Crystal record: AsTaTe4 (Cmmm)

This crystal was modelled from SbTaSe4 (Cmmm; itself made from VO2 by substitution) by replacing Se by Te, then replacing Sb by As.

The geometry is from PBE (VASP, 450 eV cutoff) under symmetry constraints. Values from the machine-learned potential PET-OMat-S follow a separate relaxation.

Computing times, on virtual CPUs of a shared server
Method | k-points | One run
PBE (VASP) | 5×5×9 | 1.8 min on 1 CPU
PET-OMat-S | n/a | under 1 s on 1 CPU
One run is the wall time to compute the 6-atom cell from scratch, at fixed geometry with those k-points, plus any analysis of its bands, orbitals and charges, which differs between methods.

A machine-learned potential finds that this structure, once disturbed, distorts and gains at least 128 meV per atom. The density of states is a broadened average over interpolated bands, and can be 20% or more from the value at the Fermi level itself.

The crystal is orthorhombic (Cmmm). Its primitive cell in extended XYZ format, in Å:
6
Lattice="4.8276 -4.9035 0 4.8276 4.9035 0 0 0 3.9849" pbc="T T T"
Te 4.828 -1.94 0
Te 4.828 1.94 0
Te 7.609 0 1.992
Te 2.046 0 1.992
As 0 0 0
Ta 4.828 0 1.992

At 0 K, PBE finds it unstable, with imaginary vibration at the zone centre (down to 82i cm⁻¹). In PBE it is unstable against its elements.

Property | PBE | PET-OMat-S
Formation energy (eV/atom) | 0.061 | 0.050
Volume per atom (Å³) | 31.44 | 31.57
Density of states at E_F (states/eV per atom) | 0.41 | n/a
Highest phonon at Γ (cm⁻¹) | 163 | 167

It has no band gap in PBE, and the states at the Fermi level are mainly Te p and Ta d.